Relaxed structures: Tl2Cu2HfSe4

In Tl2Cu2HfSe4, every Hf atom was replaced by Ti, Zr or Sn. Each began in the structure of Tl2Cu2HfSe4, and the atoms and the lattice relaxed within its symmetry.

Tl2Cu2HfSe4 (C2/m), relaxed in PBEsol (VASP):
{"group": "C2/m", "cell": {"a": 14.125, "b": 3.84, "c": 7.835, "beta": 108.66}, "sites": [["Cu", "4i", 0.1822, 0.5, 0.9858], ["Hf", "2a", 0, 0, 0], ["Se", "4i", 0.0161, 0.5, 0.7718], ["Se", "4i", 0.1957, 0, 0.1862], ["Tl", "4i", 0.1376, 0, 0.5739]]}

Tl2Cu2TiSe4 (C2/m), relaxed in PBEsol (VASP):
{"group": "C2/m", "cell": {"a": 13.987, "b": 3.734, "c": 7.768, "beta": 108.29}, "sites": [["Cu", "4i", 0.1814, 0.5, 0.9805], ["Se", "4i", 0.014, 0.5, 0.7764], ["Se", "4i", 0.1913, 0, 0.1842], ["Ti", "2a", 0, 0, 0], ["Tl", "4i", 0.1352, 0, 0.5734]]}

Tl2Cu2ZrSe4 (C2/m), relaxed in PBEsol (VASP):
{"group": "C2/m", "cell": {"a": 14.12, "b": 3.848, "c": 7.842, "beta": 108.37}, "sites": [["Cu", "4i", 0.1808, 0.5, 0.9864], ["Se", "4i", 0.0169, 0.5, 0.7688], ["Se", "4i", 0.1973, 0, 0.1866], ["Tl", "4i", 0.1369, 0, 0.5713], ["Zr", "2a", 0, 0, 0]]}

Tl2Cu2SnSe4 (C2/m), relaxed in PBEsol (VASP):
{"group": "C2/m", "cell": {"a": 14.895, "b": 3.946, "c": 7.639, "beta": 111.83}, "sites": [["Cu", "4i", 0.1977, 0.5, 0.0004], ["Se", "4i", 0.029, 0.5, 0.7713], ["Se", "4i", 0.1997, 0, 0.1904], ["Sn", "2a", 0, 0, 0], ["Tl", "4i", 0.1299, 0, 0.5547]]}
